Relaxed structures: Cu3AsSe4

In Cu3AsSe4, one As atom in 4 was replaced by Ge or Sn. All runs used one cell of 32 atoms, in which the atoms and the lattice relaxed.

Cu3AsSe4 (I-42m), relaxed in PBE (VASP):
{"group": "I-42m", "cell": {"a": 5.636, "c": 11.208}, "sites": [["As", "2a", 0, 0, 0], ["Cu", "2b", 0, 0, 0.5], ["Cu", "4d", 0, 0.5, 0.25], ["Se", "8i", 0.2435, 0.2435, 0.3704]]}

Ge substituting for As in Cu3AsSe4 (I-42m), 1 in 4, relaxed in PBE (VASP):
{"group": "I-4m2", "cell": {"a": 7.952, "c": 22.397}, "sites": [["As", "2b", 0, 0, 0.5], ["As", "2c", 0, 0.5, 0.25], ["As", "2d", 0, 0.5, 0.75], ["Cu", "4e", 0, 0, 0.2492], ["Cu", "4f", 0, 0.5, 0.0007], ["Cu", "16j", 0.2492, 0.2505, 0.8754], ["Ge", "2a", 0, 0, 0], ["Se", "8i", 0, 0.2434, 0.6855], ["Se", "8i", 0, 0.2444, 0.1846], ["Se", "8i", 0, 0.2519, 0.9368], ["Se", "8i", 0, 0.2554, 0.4351]]}

Sn substituting for As in Cu3AsSe4 (I-42m), 1 in 4, relaxed in PBE (VASP):
{"group": "I-4m2", "cell": {"a": 7.99, "c": 22.52}, "sites": [["As", "2b", 0, 0, 0.5], ["As", "2c", 0, 0.5, 0.25], ["As", "2d", 0, 0.5, 0.75], ["Cu", "4e", 0, 0, 0.2468], ["Cu", "4f", 0, 0.5, 0.0011], ["Cu", "16j", 0.2469, 0.247, 0.6262], ["Se", "8i", 0, 0.2397, 0.6875], ["Se", "8i", 0, 0.2462, 0.184], ["Se", "8i", 0, 0.2557, 0.4351], ["Se", "8i", 0, 0.2648, 0.9325], ["Sn", "2a", 0, 0, 0]]}
